Relaxed structures: Mn2CoAl

In Mn2CoAl, one Mn atom in 16 (next to 4 Co and 4 Mn) was replaced by Li or Ga. All runs used one cell of 32 atoms, in which the atoms and the lattice relaxed.

Li substituting for Mn (next to 4 Co and 4 Mn) in Mn2CoAl (F-43m), 1 in 16, spin-polarized, relaxed in r2SCAN (our DFT code):
{"group": "F-43m", "cell": {"a": 11.753}, "sites": [["Al", "4a", 0, 0, 0], ["Al", "4b", 0, 0, 0.5], ["Al", "24g", 0.0048, 0.25, 0.25], ["Co", "16e", 0.1229, 0.1229, 0.8771], ["Co", "16e", 0.1256, 0.1256, 0.3744], ["Li", "4d", 0.25, 0.25, 0.75], ["Mn", "4c", 0.25, 0.25, 0.25], ["Mn", "16e", 0.1219, 0.1219, 0.1219], ["Mn", "16e", 0.1343, 0.1343, 0.6343], ["Mn", "24f", 0, 0, 0.2564]]}

Li substituting for Mn (next to 4 Co and 4 Mn) in Mn2CoAl (F-43m), 1 in 16, spin-polarized, relaxed in PBEsol (our DFT code) (doubtful):
{"group": "F-43m", "cell": {"a": 11.314}, "sites": [["Al", "4a", 0, 0, 0], ["Al", "4b", 0, 0, 0.5], ["Al", "24g", 0.0006, 0.25, 0.75], ["Co", "16e", 0.1247, 0.1247, 0.8753], ["Co", "16e", 0.1252, 0.1252, 0.3748], ["Li", "4d", 0.25, 0.25, 0.75], ["Mn", "4c", 0.25, 0.25, 0.25], ["Mn", "16e", 0.1232, 0.1232, 0.6232], ["Mn", "16e", 0.1254, 0.1254, 0.1254], ["Mn", "24f", 0, 0, 0.2492]]}

Li substituting for Mn (next to 4 Co and 4 Mn) in Mn2CoAl (F-43m), 1 in 16, spin-polarized, relaxed in BEEF-vdW (VASP):
{"group": "F-43m", "cell": {"a": 11.799}, "sites": [["Al", "4a", 0, 0, 0], ["Al", "4b", 0, 0, 0.5], ["Al", "24g", 0.0041, 0.25, 0.25], ["Co", "16e", 0.1229, 0.1229, 0.8771], ["Co", "16e", 0.125, 0.125, 0.375], ["Li", "4d", 0.25, 0.25, 0.75], ["Mn", "4c", 0.25, 0.25, 0.25], ["Mn", "16e", 0.1226, 0.1226, 0.1226], ["Mn", "16e", 0.1322, 0.1322, 0.6322], ["Mn", "24f", 0, 0, 0.2546]]}

Li substituting for Mn (next to 4 Co and 4 Mn) in Mn2CoAl (F-43m), 1 in 16, spin-polarized, relaxed in r2SCAN+rVV10 (our DFT code):
{"group": "F-43m", "cell": {"a": 11.72}, "sites": [["Al", "4a", 0, 0, 0], ["Al", "4b", 0, 0, 0.5], ["Al", "24g", 0.0049, 0.25, 0.25], ["Co", "16e", 0.123, 0.123, 0.877], ["Co", "16e", 0.1256, 0.1256, 0.3744], ["Li", "4d", 0.25, 0.25, 0.75], ["Mn", "4c", 0.25, 0.25, 0.25], ["Mn", "16e", 0.1218, 0.1218, 0.1218], ["Mn", "16e", 0.1345, 0.1345, 0.6345], ["Mn", "24f", 0, 0, 0.2565]]}

Ga substituting for Mn (next to 4 Co and 4 Mn) in Mn2CoAl (F-43m), 1 in 16, spin-polarized, relaxed in r2SCAN (our DFT code):
{"group": "F-43m", "cell": {"a": 11.812}, "sites": [["Al", "4a", 0, 0, 0], ["Al", "4b", 0, 0, 0.5], ["Al", "24g", 0.0068, 0.25, 0.25], ["Co", "16e", 0.1249, 0.1249, 0.3751], ["Co", "16e", 0.1253, 0.1253, 0.8747], ["Ga", "4d", 0.25, 0.25, 0.75], ["Mn", "4c", 0.25, 0.25, 0.25], ["Mn", "16e", 0.1216, 0.1216, 0.1216], ["Mn", "16e", 0.1309, 0.1309, 0.6309], ["Mn", "24f", 0, 0, 0.256]]}

Ga substituting for Mn (next to 4 Co and 4 Mn) in Mn2CoAl (F-43m), 1 in 16, spin-polarized, relaxed in PBEsol (our DFT code) (doubtful):
{"group": "F-43m", "cell": {"a": 11.316}, "sites": [["Al", "4a", 0, 0, 0], ["Al", "4b", 0, 0, 0.5], ["Al", "24g", 0.002, 0.25, 0.25], ["Co", "16e", 0.125, 0.125, 0.375], ["Co", "16e", 0.1255, 0.1255, 0.8745], ["Ga", "4d", 0.25, 0.25, 0.75], ["Mn", "4c", 0.25, 0.25, 0.25], ["Mn", "16e", 0.123, 0.123, 0.623], ["Mn", "16e", 0.1251, 0.1251, 0.1251], ["Mn", "24f", 0, 0, 0.2497]]}

Ga substituting for Mn (next to 4 Co and 4 Mn) in Mn2CoAl (F-43m), 1 in 16, spin-polarized, relaxed in BEEF-vdW (VASP):
{"group": "F-43m", "cell": {"a": 11.808}, "sites": [["Al", "4a", 0, 0, 0], ["Al", "4b", 0, 0, 0.5], ["Al", "24g", 0.0057, 0.25, 0.25], ["Co", "16e", 0.1246, 0.1246, 0.3754], ["Co", "16e", 0.1248, 0.1248, 0.8752], ["Ga", "4d", 0.25, 0.25, 0.75], ["Mn", "4c", 0.25, 0.25, 0.25], ["Mn", "16e", 0.1231, 0.1231, 0.1231], ["Mn", "16e", 0.1288, 0.1288, 0.6288], ["Mn", "24f", 0, 0, 0.2532]]}

Ga substituting for Mn (next to 4 Co and 4 Mn) in Mn2CoAl (F-43m), 1 in 16, spin-polarized, relaxed in r2SCAN+rVV10 (our DFT code):
{"group": "F-43m", "cell": {"a": 11.778}, "sites": [["Al", "4a", 0, 0, 0], ["Al", "4b", 0, 0, 0.5], ["Al", "24g", 0.0066, 0.25, 0.25], ["Co", "16e", 0.1248, 0.1248, 0.3752], ["Co", "16e", 0.1252, 0.1252, 0.8748], ["Ga", "4d", 0.25, 0.25, 0.75], ["Mn", "4c", 0.25, 0.25, 0.25], ["Mn", "16e", 0.1216, 0.1216, 0.1216], ["Mn", "16e", 0.1308, 0.1308, 0.6308], ["Mn", "24f", 0, 0, 0.2558]]}
